Computed properties of NbAsI (P-6m2)

This crystal was derived from WPBr (P-6m2; itself made from WSe2 by substitution) by replacing Br by I, then replacing W by Cr, then replacing Cr by Nb, then replacing P by As.

Method
The geometry is from rev-vdW-DF2 (VASP, 520 eV cutoff) under symmetry constraints.

Computing times, on virtual CPUs of a shared server
Method | k-points | One run
rev-vdW-DF2 (VASP) | 12×12×3 | 3 min on 1 CPU
One run is the wall time to compute the 6-atom cell from scratch, at fixed geometry with those k-points, plus any analysis of its bands, orbitals and charges, which differs between methods.

The density of states is a broadened average over interpolated bands, and can be 20% or more from the value at the Fermi level itself. The orbitals' densities at the program's own Fermi level add up to more than the rev-vdW-DF2 density of states. Two such values in three are over 10% too low, and some by half. The formation energy's elemental references include the I2 molecule.

Structure
The crystal is hexagonal (P-6m2). Its primitive cell in JSON:
{"lattice_angstrom": [[3.5065, 0.0, 0.0], [-1.7532, 3.0367, 0.0], [0.0, 0.0, 13.2218]], "species": ["As", "As", "I", "I", "Nb", "Nb"], "fractional": [[0.0, 0.0, 0.6272], [0.0, 0.0, 0.3728], [0.3333, 0.6667, 0.1502], [0.3333, 0.6667, 0.8498], [0.3333, 0.6667, 0.5], [0.0, 0.0, 0.0]]}

Properties
Method | Formation energy (eV/atom) | Volume per atom (Å³) | Density of states at E_F (states/eV per atom)
rev-vdW-DF2 | −0.268 | 23.46 | 0.48

It has no band gap in rev-vdW-DF2, and the states at the Fermi level are mainly Nb d and As p.